Relaxed structures: Zn20S4TeSe15

A second Te atom was put on Se sites at different distances from the first, in Te-doped Zn5SSe4. All runs used one cell of 40 atoms, in which the atoms and the lattice relaxed.

Zn20S4TeSe15 (P1), relaxed in HSE06:
40
Lattice="-8.9591 -0.0013 -5.6671 -8.9593 -0.001 5.6673 0.0012 8.9585 -5.667" pbc="T T T"
Zn -8.181 6.259 -8.641
Zn -11.706 8.112 -8.425
Te -6.289 5.377 -7.082
Se -9.868 7.174 -7.086
Zn -14.309 7.217 -5.728
Zn -10.674 5.353 -5.629
Zn -5.297 7.311 -5.644
Zn -7.266 3.523 -5.526
Se -12.514 6.298 -4.285
Se -16.115 8.079 -4.278
Se -10.771 0.898 -4.249
Se -5.373 2.643 -4.217
S -8.983 4.468 -4.217
Se -3.557 6.299 -4.22
Se -7.153 8.08 -4.214
Zn -9.818 2.714 -2.871
Zn -13.346 4.43 -2.92
Zn -8.09 6.214 -2.885
Zn -6.21 0.843 -2.759
Zn -4.481 4.482 -2.829
Zn -11.692 8.084 -2.787
S -13.452 0.008 -1.41
S -4.449 0.015 -1.416
Se -17.046 1.799 -1.417
Se -8.044 1.799 -1.412
Se -11.615 3.547 -1.416
Se -2.657 3.594 -1.422
Se -6.291 5.378 -1.415
Se -9.869 7.133 -1.424
Zn -3.589 1.751 -0.072
Zn -8.951 0.004 0.01
Zn -12.58 1.731 -0.045
Zn -10.724 5.338 0.035
Zn -8.98 8.949 -0.018
Zn -7.218 3.613 0.051
Se -10.77 0.899 1.418
Se -5.373 2.643 1.385
S -8.985 4.471 1.38
Zn -9.832 2.747 2.768
Zn -6.227 0.889 2.91

Zn20S4TeSe15 (P1), relaxed in PBEsol:
40
Lattice="-8.8508 -0.0013 -5.5986 -8.851 -0.001 5.5988 0.0012 8.8502 -5.5985" pbc="T T T"
Zn -8.084 6.181 -8.542
Zn -11.568 8.016 -8.319
Te -6.214 5.312 -6.996
Se -9.747 7.087 -7.002
Zn -14.135 7.132 -5.661
Zn -10.54 5.288 -5.559
Zn -5.231 7.226 -5.578
Zn -7.182 3.481 -5.454
Se -10.642 0.886 -4.197
Se -5.308 2.609 -4.165
S -8.875 4.415 -4.165
Se -12.362 6.223 -4.236
Se -3.514 6.224 -4.168
Se -15.919 7.983 -4.227
Se -7.065 7.983 -4.161
Zn -13.184 4.376 -2.887
Zn -7.993 6.136 -2.853
Zn -9.698 2.682 -2.839
Zn -4.428 4.427 -2.795
Zn -11.553 7.986 -2.751
Zn -6.132 0.829 -2.721
S -13.291 0.008 -1.392
S -4.393 0.014 -1.399
Se -16.842 1.78 -1.4
Se -7.946 1.779 -1.395
Se -11.475 3.503 -1.398
Se -2.624 3.552 -1.404
Se -6.216 5.313 -1.397
Se -9.749 7.044 -1.408
Zn -3.546 1.728 -0.075
Zn -8.841 0.004 0.01
Zn -12.43 1.707 -0.046
Zn -10.594 5.272 0.036
Zn -8.873 8.841 -0.018
Zn -7.134 3.571 0.054
Se -10.64 0.888 1.401
Se -5.309 2.609 1.367
S -8.877 4.417 1.362
Zn -9.712 2.717 2.73
Zn -6.15 0.879 2.88

Zn20S4TeSe15 (P1), relaxed in r2SCAN:
40
Lattice="-8.9034 -0.0011 -5.6315 -8.9036 -0.0008 5.6318 0.001 8.9033 -5.6314" pbc="T T T"
Zn -8.132 6.221 -8.59
Zn -11.635 8.064 -8.37
Te -6.25 5.344 -7.038
Se -9.807 7.131 -7.042
Zn -14.22 7.174 -5.693
Zn -10.605 5.32 -5.593
Zn -5.263 7.269 -5.609
Zn -7.223 3.501 -5.488
Se -12.435 6.26 -4.26
Se -16.015 8.03 -4.252
Se -10.705 0.892 -4.222
Se -5.34 2.626 -4.189
S -8.928 4.441 -4.19
Se -3.535 6.261 -4.192
Se -7.108 8.031 -4.186
Zn -9.756 2.697 -2.854
Zn -13.262 4.402 -2.903
Zn -8.041 6.175 -2.868
Zn -4.453 4.454 -2.811
Zn -11.621 8.034 -2.768
Zn -6.17 0.835 -2.74
S -13.369 0.009 -1.401
S -4.42 0.015 -1.407
Se -16.941 1.789 -1.408
Se -7.993 1.788 -1.403
Se -11.543 3.524 -1.407
Se -2.64 3.573 -1.413
Se -6.252 5.345 -1.406
Se -9.808 7.088 -1.415
Zn -3.566 1.74 -0.074
Zn -8.894 0.004 0.011
Zn -12.503 1.72 -0.045
Zn -10.658 5.304 0.035
Zn -8.926 8.894 -0.018
Zn -7.174 3.591 0.052
Se -10.703 0.894 1.409
Se -5.34 2.626 1.375
S -8.93 4.444 1.37
Zn -9.77 2.732 2.748
Zn -6.188 0.884 2.894

Zn10S2TeSe7 (P1), close pair, relaxed in HSE06:
40
Lattice="-8.9922 0.0014 -5.6887 -8.9928 0.0016 5.6896 -0.0013 8.9952 -5.689" pbc="T T T"
Zn -8.205 6.261 -8.655
Zn -11.74 8.125 -8.443
Te -6.286 5.407 -7.107
Se -9.893 7.196 -7.107
S -13.487 8.977 -7.105
Zn -14.371 7.244 -5.739
Zn -5.297 7.349 -5.687
Zn -10.709 5.385 -5.641
Zn -0.071 8.896 -5.622
Zn -7.252 3.629 -5.453
Se -12.562 6.326 -4.3
Se -16.17 8.092 -4.26
Se -7.172 8.094 -4.262
Se -10.834 0.898 -4.235
Se -5.369 2.664 -4.203
S -9.027 4.517 -4.196
Se -3.574 6.326 -4.238
Zn -9.856 2.727 -2.876
Zn -13.393 4.443 -2.94
Zn -8.129 6.269 -2.874
Zn -6.234 0.852 -2.765
Zn -4.506 4.523 -2.822
Zn -11.744 8.128 -2.808
S -4.455 0.03 -1.429
Te -17.11 1.814 -1.422
Se -8.075 1.809 -1.418
Se -11.671 3.551 -1.427
Se -2.679 3.637 -1.429
Se -6.328 5.412 -1.415
Se -9.938 7.154 -1.429
Zn -12.648 1.733 -0.063
Zn -3.58 1.767 -0.092
Zn -8.981 0.009 0.006
Zn -7.25 3.628 0.045
Zn -10.79 5.356 0.016
Se -10.833 0.9 1.39
Se -5.371 2.662 1.355
S -9.03 4.516 1.352
Zn -9.957 2.809 2.694
Zn -6.157 0.848 2.843

Zn10S2TeSe7 (P1), close pair, relaxed in PBEsol:
40
Lattice="-8.8836 0.0013 -5.62 -8.8841 0.0016 5.6208 -0.0012 8.8866 -5.6202" pbc="T T T"
Zn -8.107 6.181 -8.554
Zn -11.6 8.028 -8.336
Te -6.21 5.339 -7.02
Se -9.77 7.109 -7.022
S -13.326 8.866 -7.018
Zn -14.197 7.159 -5.672
Zn -10.573 5.319 -5.57
Zn -5.231 7.264 -5.621
Zn -0.072 8.787 -5.553
Zn -7.167 3.586 -5.379
Se -12.41 6.25 -4.25
Se -10.706 0.887 -4.182
Se -5.302 2.629 -4.151
Se -3.531 6.251 -4.186
Se -15.973 7.995 -4.208
Se -7.084 7.997 -4.21
S -8.919 4.464 -4.142
Zn -13.23 4.387 -2.908
Zn -9.734 2.695 -2.844
Zn -4.453 4.47 -2.788
Zn -8.032 6.193 -2.841
Zn -11.605 8.031 -2.773
Zn -6.156 0.838 -2.727
S -4.399 0.03 -1.412
Te -16.905 1.795 -1.404
Se -7.976 1.788 -1.402
Se -11.53 3.505 -1.41
Se -2.643 3.597 -1.411
Se -6.254 5.347 -1.397
Se -9.819 7.066 -1.412
Zn -12.5 1.708 -0.066
Zn -3.534 1.745 -0.096
Zn -8.872 0.01 0.007
Zn -7.165 3.585 0.048
Zn -10.662 5.289 0.017
Se -5.306 2.628 1.335
S -8.921 4.463 1.332
Se -10.704 0.889 1.372
Zn -9.836 2.779 2.656
Zn -6.08 0.838 2.812

Zn10S2TeSe7 (P1), close pair, relaxed in r2SCAN:
40
Lattice="-8.9374 0.0015 -5.6532 -8.9379 0.0018 5.654 -0.0014 8.941 -5.6534" pbc="T T T"
Zn -8.156 6.221 -8.603
Zn -11.669 8.077 -8.387
Te -6.247 5.375 -7.062
Se -9.831 7.153 -7.063
S -13.405 8.922 -7.06
Zn -14.283 7.202 -5.704
Zn -5.263 7.308 -5.652
Zn -10.64 5.352 -5.604
Zn -0.073 8.841 -5.587
Zn -7.209 3.608 -5.416
Se -12.485 6.288 -4.275
Se -10.769 0.893 -4.208
Se -5.335 2.647 -4.175
S -8.972 4.49 -4.167
Se -3.552 6.289 -4.21
Se -16.071 8.044 -4.234
Se -7.127 8.046 -4.235
Zn -9.794 2.711 -2.859
Zn -13.31 4.415 -2.924
Zn -8.081 6.232 -2.857
Zn -4.48 4.497 -2.804
Zn -11.674 8.08 -2.791
Zn -6.194 0.845 -2.746
S -4.426 0.031 -1.42
Te -17.006 1.803 -1.412
Se -8.025 1.798 -1.409
Se -11.6 3.528 -1.419
Se -2.662 3.617 -1.42
Se -6.291 5.381 -1.406
Se -9.88 7.109 -1.42
Zn -12.574 1.721 -0.064
Zn -3.556 1.757 -0.094
Zn -8.926 0.009 0.007
Zn -7.207 3.607 0.045
Zn -10.727 5.321 0.017
Se -5.338 2.645 1.343
S -8.976 4.49 1.341
Se -10.768 0.895 1.38
Zn -9.896 2.794 2.674
Zn -6.118 0.843 2.826

Zn10S2TeSe7 (C2), middle pair, relaxed in HSE06:
{"group": "C2", "cell": {"a": 17.988, "b": 11.378, "c": 12.716, "beta": 134.98}, "sites": [["S", "2a", 0, 0.375, 0], ["S", "2a", 0, 0.8739, 0], ["S", "2b", 0, 0.1315, 0.5], ["S", "2b", 0, 0.6192, 0.5], ["Se", "4c", 0.0959, 0.6251, 0.2943], ["Se", "4c", 0.0961, 0.125, 0.2943], ["Se", "4c", 0.0972, 0.3751, 0.7976], ["Se", "4c", 0.1019, 0.8752, 0.8022], ["Se", "4c", 0.1982, 0.1219, 0.0978], ["Se", "4c", 0.1985, 0.6274, 0.0981], ["Se", "4c", 0.2002, 0.3749, 0.6038], ["Te", "4c", 0.1977, 0.8753, 0.5985], ["Zn", "4c", 0.0392, 0.7392, 0.3924], ["Zn", "4c", 0.0486, 0.9917, 0.9031], ["Zn", "4c", 0.0494, 0.4943, 0.905], ["Zn", "4c", 0.0506, 0.2475, 0.4041], ["Zn", "4c", 0.1396, 0.2493, 0.1852], ["Zn", "4c", 0.1427, 0.0132, 0.6979], ["Zn", "4c", 0.1449, 0.7544, 0.1935], ["Zn", "4c", 0.1463, 0.5028, 0.6964], ["Zn", "4c", 0.2475, 0.5072, 0.5055], ["Zn", "4c", 0.2476, 0.2507, 0.9985]]}

Zn10S2TeSe7 (C2), middle pair, relaxed in PBEsol:
{"group": "C2", "cell": {"a": 17.771, "b": 11.24, "c": 12.563, "beta": 134.98}, "sites": [["S", "2a", 0, 0.375, 0], ["S", "2a", 0, 0.8738, 0], ["S", "2b", 0, 0.1318, 0.5], ["S", "2b", 0, 0.6189, 0.5], ["Se", "4c", 0.0957, 0.6251, 0.294], ["Se", "4c", 0.0959, 0.125, 0.294], ["Se", "4c", 0.097, 0.3752, 0.7974], ["Se", "4c", 0.102, 0.8753, 0.8021], ["Se", "4c", 0.198, 0.1216, 0.0976], ["Se", "4c", 0.1983, 0.6275, 0.0979], ["Se", "4c", 0.2003, 0.3748, 0.6039], ["Te", "4c", 0.1976, 0.8753, 0.5984], ["Zn", "4c", 0.0389, 0.7389, 0.3924], ["Zn", "4c", 0.0485, 0.9912, 0.9031], ["Zn", "4c", 0.0494, 0.494, 0.9053], ["Zn", "4c", 0.0507, 0.2473, 0.4043], ["Zn", "4c", 0.1394, 0.2495, 0.1848], ["Zn", "4c", 0.1425, 0.0137, 0.6975], ["Zn", "4c", 0.1446, 0.7546, 0.1932], ["Zn", "4c", 0.1462, 0.503, 0.6963], ["Zn", "4c", 0.2474, 0.5075, 0.5055], ["Zn", "4c", 0.2474, 0.2507, 0.9984]]}

Zn10S2TeSe7 (C2), middle pair, relaxed in r2SCAN:
{"group": "C2", "cell": {"a": 17.877, "b": 11.307, "c": 12.64, "beta": 134.98}, "sites": [["S", "2a", 0, 0.3738, 0], ["S", "2a", 0, 0.875, 0], ["S", "2b", 0, 0.119, 0.5], ["S", "2b", 0, 0.6317, 0.5], ["Se", "4c", 0.0957, 0.1251, 0.2941], ["Se", "4c", 0.096, 0.625, 0.2941], ["Se", "4c", 0.0971, 0.8751, 0.7976], ["Se", "4c", 0.102, 0.3753, 0.8023], ["Se", "4c", 0.1981, 0.6217, 0.0977], ["Se", "4c", 0.1984, 0.1275, 0.098], ["Se", "4c", 0.2002, 0.8749, 0.6039], ["Te", "4c", 0.1976, 0.3753, 0.5985], ["Zn", "4c", 0.039, 0.239, 0.3923], ["Zn", "4c", 0.0486, 0.4915, 0.9032], ["Zn", "4c", 0.0495, 0.9942, 0.9052], ["Zn", "4c", 0.0507, 0.7474, 0.4042], ["Zn", "4c", 0.1395, 0.7494, 0.185], ["Zn", "4c", 0.1426, 0.5135, 0.6978], ["Zn", "4c", 0.1448, 0.2544, 0.1934], ["Zn", "4c", 0.1462, 0.0028, 0.6965], ["Zn", "4c", 0.2475, 0.0073, 0.5055], ["Zn", "4c", 0.2475, 0.7507, 0.9984]]}

Zn10S2TeSe7 (P1), far pair, relaxed in HSE06:
40
Lattice="-8.9936 -0.0025 -5.689 -8.994 -0.002 5.6896 0.0024 8.9924 -5.6889" pbc="T T T"
Zn -8.188 6.294 -8.691
Zn -11.748 8.142 -8.463
Te -6.312 5.395 -7.11
Se -9.899 7.176 -7.144
Zn -14.37 7.25 -5.759
Zn -8.89 8.947 -5.764
Zn -10.723 5.393 -5.631
Zn -5.309 7.313 -5.646
Zn -7.302 3.557 -5.528
Se -10.812 0.899 -4.265
Se -12.589 6.309 -4.3
Se -16.166 8.123 -4.301
Se -5.404 2.68 -4.235
S -9.03 4.494 -4.227
Se -3.555 6.311 -4.23
Se -7.167 8.08 -4.231
Zn -9.861 2.723 -2.886
Zn -13.419 4.437 -2.95
Zn -8.128 6.23 -2.884
Zn -6.211 0.854 -2.788
Zn -4.489 4.503 -2.83
Zn -11.785 8.024 -2.713
S -13.529 0 -1.452
Se -8.052 1.814 -1.451
Se -11.67 3.582 -1.45
S -4.49 0.004 -1.389
Se -17.09 1.813 -1.391
Se -2.674 3.629 -1.393
Se -6.313 5.398 -1.421
Se -9.899 7.136 -1.395
Zn -12.718 1.779 -0.128
Zn -3.601 1.753 -0.067
Zn -7.239 3.619 0.042
Zn -9.016 8.986 -0.013
Zn -10.756 5.334 0.053
Te -10.809 0.9 1.424
Se -5.404 2.64 1.384
S -8.989 4.503 1.387
Zn -6.276 0.884 2.9
Zn -9.82 2.849 2.857

Zn10S2TeSe7 (P1), far pair, relaxed in PBEsol:
40
Lattice="-8.8851 -0.0027 -5.6204 -8.8853 -0.0021 5.6208 0.0025 8.8837 -5.6201" pbc="T T T"
Zn -8.089 6.217 -8.592
Zn -11.61 8.046 -8.356
Se -9.778 7.089 -7.06
Te -6.237 5.329 -7.023
Zn -14.195 7.165 -5.694
Zn -8.78 8.838 -5.696
Zn -10.589 5.33 -5.56
Zn -5.242 7.226 -5.578
Zn -7.218 3.516 -5.455
Se -12.437 6.236 -4.25
Se -10.683 0.888 -4.213
Se -5.337 2.647 -4.184
S -8.923 4.44 -4.173
Se -3.51 6.235 -4.178
Se -15.969 8.027 -4.25
Se -7.08 7.982 -4.178
Zn -9.74 2.69 -2.853
Zn -13.258 4.382 -2.917
Zn -8.031 6.152 -2.852
Zn -6.13 0.84 -2.75
Zn -4.435 4.448 -2.796
Zn -11.645 7.926 -2.676
S -13.368 0 -1.436
S -4.435 0.003 -1.371
Se -16.886 1.794 -1.373
Se -7.953 1.793 -1.435
Se -11.529 3.538 -1.433
Se -2.639 3.587 -1.374
Se -6.238 5.333 -1.403
Se -9.78 7.046 -1.378
Zn -3.557 1.73 -0.071
Zn -12.567 1.755 -0.131
Zn -7.155 3.576 0.044
Zn -8.909 8.876 -0.014
Zn -10.625 5.266 0.055
Te -10.679 0.888 1.407
Se -5.339 2.605 1.365
S -8.88 4.448 1.368
Zn -9.7 2.819 2.82
Zn -6.201 0.875 2.868

Zn10S2TeSe7 (P1), far pair, relaxed in r2SCAN:
40
Lattice="-8.9386 -0.0021 -5.6537 -8.9389 -0.0016 5.6542 0.002 8.9383 -5.6535" pbc="T T T"
Zn -8.138 6.257 -8.64
Zn -11.679 8.095 -8.408
Te -6.274 5.363 -7.065
Se -9.838 7.134 -7.102
Zn -14.281 7.209 -5.726
Zn -8.834 8.892 -5.729
Zn -10.655 5.363 -5.594
Zn -5.275 7.27 -5.61
Zn -7.259 3.537 -5.49
Se -12.512 6.272 -4.275
Se -16.067 8.076 -4.276
Se -10.747 0.894 -4.238
Se -5.371 2.664 -4.208
S -8.976 4.468 -4.199
Se -3.533 6.273 -4.202
Se -7.123 8.031 -4.203
Zn -9.799 2.706 -2.869
Zn -13.338 4.41 -2.934
Zn -8.08 6.192 -2.867
Zn -6.17 0.847 -2.769
Zn -4.462 4.476 -2.811
Zn -11.715 7.975 -2.695
S -13.448 0.001 -1.444
S -4.462 0.004 -1.379
Se -16.987 1.804 -1.38
Se -8.001 1.803 -1.443
Se -11.598 3.56 -1.443
Se -2.656 3.608 -1.382
Se -6.275 5.366 -1.411
Se -9.84 7.091 -1.385
Zn -3.579 1.742 -0.069
Zn -12.642 1.769 -0.129
Zn -7.197 3.598 0.042
Zn -8.962 8.931 -0.014
Zn -10.69 5.3 0.054
Te -10.743 0.895 1.415
Se -5.371 2.622 1.374
S -8.934 4.477 1.377
Zn -9.759 2.835 2.839
Zn -6.239 0.88 2.883
